Monoclinic Ge4F4I3Br from first principles

This crystal was derived from GeClBr (P21) by replacing Cl by F, then replacing 75% of the Br by I in an ordered pattern.

How was it computed?
Structure relaxed by r2SCAN+rVV10 in our DFT code. Also run on that structure: the hybrid HSE06 (our DFT code) and TASK (GPAW). Relaxed separately: rVV10 (our DFT code).

Computing times, on virtual CPUs of a shared Intel Xeon server
Method | k-points | One run
r2SCAN+rVV10 (our DFT code) | 4×4×4 | 2.2 min on 2 CPUs
rVV10 (our DFT code) | 4×4×4 | 3 min on 1 CPU
TASK (GPAW) | 4×4×4 | not given
HSE06 (our DFT code) | 2×2×2 | 2.1 min on 1 CPU
DD-RSH-CAM (our DFT code) | 2×2×2 | 3.1 min on 1 CPU
One run is the wall time to compute the 12-atom cell from scratch, at fixed geometry with those k-points, plus any analysis of its bands, orbitals and charges, which differs between methods. One run of DD-RSH-CAM (our DFT code) leaves out the run for its permittivity.

Spin-orbit coupling is left out of the properties listed below, though the crystal holds I. TASK is a meta-GGA for band gaps, whose exchange depends strongly on the kinetic energy density, with LDA correlation.

What does the calculation predict?
Property | Method and value
Band gap (eV) | r2SCAN+rVV10 gives 2.69, HSE06 gives 3.26, rVV10 gives 2.28, TASK gives 3.58
Volume per atom (Å³) | r2SCAN+rVV10 gives 24.65, rVV10 gives 24.89
Bulk modulus (GPa) | rVV10 gives 17
Harmonic-mean electron mass (m_e) | r2SCAN+rVV10 gives 0.523, rVV10 gives 0.514
Harmonic-mean hole mass (m_e) | r2SCAN+rVV10 gives 1.89
Shear modulus (GPa) | rVV10 gives 9

In r2SCAN+rVV10 the valence edge is mainly I p; the conduction edge is mainly Ge p.

What is known of its stability?
At 0 K, r2SCAN+rVV10 finds no imaginary vibration at the zone centre.

Where are the atoms?
The crystal is monoclinic (Cm). Its primitive cell in extended XYZ format, in Å:
12
Lattice="-4.0084 4.2988 -0.0244 -4.0084 -4.2988 -0.0253 -4.0617 0.0022 8.5597" pbc="T T T"
F -7.064 1.168 4.101
F -7.017 -3.131 4.101
F -9.046 -0.972 4.349
F -5.038 -0.973 4.35
Ge -7.073 -0.146 2.818
Ge -2.983 -0.146 2.843
Ge -5.046 2.009 5.668
Ge -5.046 -2.293 5.633
I -7.059 3.383 7.121
I -7.06 -0.916 7.121
I -5.019 1.235 1.381
Br -5.02 -3.156 1.571